Relaxed structures: Cu3AsS4

In Cu3AsS4, one As atom in 4 was replaced by Al, Ru or Ir. All runs used one cell of 32 atoms, in which the atoms and the lattice relaxed.

Al substituting for As in Cu3AsS4 (P-43m), 1 in 4, relaxed in r2SCAN:
{"group": "I-43m", "cell": {"a": 10.496}, "sites": [["Al", "2a", 0, 0, 0], ["As", "6b", 0, 0, 0.5], ["Cu", "24g", 0.001, 0.2483, 0.7517], ["S", "8c", 0.1251, 0.1251, 0.1251], ["S", "24g", 0.1245, 0.3734, 0.3734]]}

Al substituting for As in Cu3AsS4 (P-43m), 1 in 4, relaxed in PBEsol:
{"group": "I-43m", "cell": {"a": 10.427}, "sites": [["Al", "2a", 0, 0, 0], ["As", "6b", 0, 0, 0.5], ["Cu", "24g", 0.0009, 0.2486, 0.7514], ["S", "8c", 0.1262, 0.1262, 0.1262], ["S", "24g", 0.1266, 0.3716, 0.3716]]}

Al substituting for As in Cu3AsS4 (P-43m), 1 in 4, relaxed in HSE06:
{"group": "I-43m", "cell": {"a": 10.548}, "sites": [["Al", "2a", 0, 0, 0], ["As", "6b", 0, 0, 0.5], ["Cu", "24g", 0.0008, 0.2482, 0.2482], ["S", "8c", 0.1244, 0.1244, 0.1244], ["S", "24g", 0.1213, 0.3773, 0.3773]]}

Ru substituting for As in Cu3AsS4 (P-43m), 1 in 4, relaxed in r2SCAN:
{"group": "I-43m", "cell": {"a": 10.49}, "sites": [["As", "6b", 0, 0, 0.5], ["Cu", "24g", 0.004, 0.2497, 0.2497], ["Ru", "2a", 0, 0, 0], ["S", "8c", 0.1226, 0.1226, 0.1226], ["S", "24g", 0.126, 0.126, 0.6283]]}

Ru substituting for As in Cu3AsS4 (P-43m), 1 in 4, relaxed in PBEsol:
{"group": "I-43m", "cell": {"a": 10.419}, "sites": [["As", "6b", 0, 0, 0.5], ["Cu", "24g", 0.0036, 0.2496, 0.2496], ["Ru", "2a", 0, 0, 0], ["S", "8c", 0.1226, 0.1226, 0.1226], ["S", "24g", 0.1281, 0.1281, 0.6305]]}

Ru substituting for As in Cu3AsS4 (P-43m), 1 in 4, relaxed in HSE06:
{"group": "I-43m", "cell": {"a": 10.542}, "sites": [["As", "6b", 0, 0, 0.5], ["Cu", "24g", 0.0045, 0.2497, 0.2497], ["Ru", "2a", 0, 0, 0], ["S", "8c", 0.1214, 0.1214, 0.1214], ["S", "24g", 0.1214, 0.1214, 0.6234]]}

Ir substituting for As in Cu3AsS4 (P-43m), 1 in 4, relaxed in r2SCAN:
{"group": "I-43m", "cell": {"a": 10.493}, "sites": [["As", "6b", 0, 0, 0.5], ["Cu", "24g", 0.0045, 0.2501, 0.2501], ["Ir", "2a", 0, 0, 0], ["S", "8c", 0.1234, 0.1234, 0.1234], ["S", "24g", 0.1259, 0.1259, 0.6286]]}

Ir substituting for As in Cu3AsS4 (P-43m), 1 in 4, relaxed in PBEsol:
{"group": "I-43m", "cell": {"a": 10.423}, "sites": [["As", "6b", 0, 0, 0.5], ["Cu", "24g", 0.004, 0.25, 0.25], ["Ir", "2a", 0, 0, 0], ["S", "8c", 0.1236, 0.1236, 0.1236], ["S", "24g", 0.1279, 0.1279, 0.6308]]}

Ir substituting for As in Cu3AsS4 (P-43m), 1 in 4, relaxed in HSE06:
{"group": "I-43m", "cell": {"a": 10.544}, "sites": [["As", "6b", 0, 0, 0.5], ["Cu", "24g", 0.0048, 0.2503, 0.2503], ["Ir", "2a", 0, 0, 0], ["S", "8c", 0.122, 0.122, 0.122], ["S", "24g", 0.1212, 0.1212, 0.6237]]}

Ir substituting for As in Cu3AsS4 (P-43m), 1 in 4, relaxed in HISS:
{"group": "I-43m", "cell": {"a": 10.513}, "sites": [["As", "6b", 0, 0, 0.5], ["Cu", "24g", 0.0045, 0.2505, 0.2505], ["Ir", "2a", 0, 0, 0], ["S", "8c", 0.1216, 0.1216, 0.1216], ["S", "24g", 0.1199, 0.1199, 0.6224]]}
